Relaxed structures: VMnAlB2

Films of VMnAlB2 with (010) faces were cut to different thicknesses. Each has the bulk's composition, and bare surfaces. Indices refer to the conventional cell of the ordered crystal (Amm2). The in-plane lattice was held at the bulk's, and all atoms relaxed.

The (010) surface of VMnAlB2 (Amm2), 4.4 Å film, relaxed in PBEsol (Quantum ESPRESSO) (doubtful):
15
Lattice="11.0206 0 0 0 2.9336 0 0 0 15.9154" pbc="T T F"
B 3.244 0 6.522
B 7.881 0 6.465
Al 5.473 0 6.562
V 1.678 1.467 6.564
Mn 9.289 1.467 6.647
B 2.297 0 7.958
B 8.74 0 7.958
Al 10.978 0 7.958
Mn 3.926 1.467 7.958
V 7.095 1.467 7.958
Mn 9.289 1.467 9.268
B 3.244 0 9.393
Al 5.473 0 9.354
V 1.678 1.467 9.351
B 7.881 0 9.45

The (010) surface of VMnAlB2 (Amm2), 5.8 Å film, relaxed in PBEsol (Quantum ESPRESSO) (doubtful):
20
Lattice="11.0206 0 0 0 2.9336 0 0 0 17.3732" pbc="T T F"
B 8.203 0 6.432
B 3.027 0 6.511
Al 5.414 0 6.52
V 1.45 1.467 6.585
Mn 9.554 1.467 6.785
Mn 3.799 1.467 7.812
V 7.183 1.467 7.778
B 2.172 0 8.02
B 8.804 0 8.035
Al 11.007 0 8.149
Al 5.497 0 9.225
B 3.294 0 9.338
B 7.682 0 9.353
V 1.673 1.467 9.595
Mn 9.31 1.467 9.561
Mn 4.044 1.467 10.588
V 6.96 1.467 10.788
B 2.693 0 10.941
B 8.537 0 10.862
Al 10.924 0 10.853

The (010) surface of VMnAlB2 (Amm2), 7.3 Å film, relaxed in PBEsol (Quantum ESPRESSO) (doubtful):
25
Lattice="11.0206 0 0 0 2.9336 0 0 0 18.8309" pbc="T T F"
B 3.207 0 6.531
B 7.993 0 6.454
V 1.644 1.467 6.473
Al 5.443 0 6.613
Mn 9.374 1.467 6.678
B 2.243 0 7.949
Al 10.999 0 7.936
V 7.131 1.467 7.884
B 8.772 0 7.995
Mn 3.857 1.467 7.971
B 3.215 0 9.415
Al 5.491 0 9.415
B 7.763 0 9.415
V 1.612 1.467 9.415
Mn 9.371 1.467 9.415
B 8.772 0 10.836
B 2.243 0 10.882
Al 10.999 0 10.894
Mn 3.857 1.467 10.86
V 7.131 1.467 10.946
Al 5.443 0 12.218
Mn 9.374 1.467 12.153
B 3.207 0 12.3
B 7.993 0 12.376
V 1.644 1.467 12.358

The (010) surface of VMnAlB2 (Amm2), 8.7 Å film, relaxed in PBEsol (Quantum ESPRESSO) (doubtful):
30
Lattice="11.0206 0 0 0 2.9336 0 0 0 20.2886" pbc="T T F"
B 3.18 0 6.525
B 8.036 0 6.463
V 1.614 1.467 6.482
Al 5.451 0 6.619
Mn 9.415 1.467 6.715
Mn 3.847 1.467 7.931
V 7.147 1.467 7.873
B 2.232 0 7.953
B 8.786 0 8.017
Al 11.004 0 7.973
B 3.218 0 9.411
Al 5.485 0 9.414
B 7.764 0 9.406
V 1.601 1.467 9.413
Mn 9.386 1.467 9.478
Mn 3.876 1.467 10.811
B 2.254 0 10.882
B 8.728 0 10.878
Al 10.995 0 10.875
V 7.111 1.467 10.875
B 3.276 0 12.271
Al 5.494 0 12.315
B 7.742 0 12.336
V 1.636 1.467 12.416
Mn 9.357 1.467 12.358
Mn 3.905 1.467 13.574
Al 10.961 0 13.67
B 2.525 0 13.826
B 8.69 0 13.763
V 7.124 1.467 13.807
